Relaxed structures: Ga2PAs

In Ga2PAs, every P atom was replaced by N or Sb. Each began in the structure of Ga2PAs, and the atoms and the lattice relaxed within its symmetry.

Ga2NAs (P3m1), relaxed in LDA (GPAW):
{"group": "P3m1", "cell": {"a": 3.552, "c": 6.018}, "sites": [["As", "1b", "1/3", "2/3", 0.8647], ["Ga", "1a", 0, 0, 0.0496], ["Ga", "1b", "1/3", "2/3", 0.4576], ["N", "1a", 0, 0, 0.3761]]}
